Relaxed structures: CuInO2

In CuInO2, every In atom was replaced by Al, Sc or Au. Each began in the structure of CuInO2, and the atoms and the lattice relaxed within its symmetry.

CuScO2 (R-3m), held on the lattice of CuInO2, relaxed in PBEsol:
{"group": "R-3m", "cell": {"a": 3.309, "c": 17.259}, "sites": [["Cu", "3a", 0, 0, 0], ["O", "6c", 0, 0, 0.1075], ["Sc", "3b", 0, 0, 0.5]]}
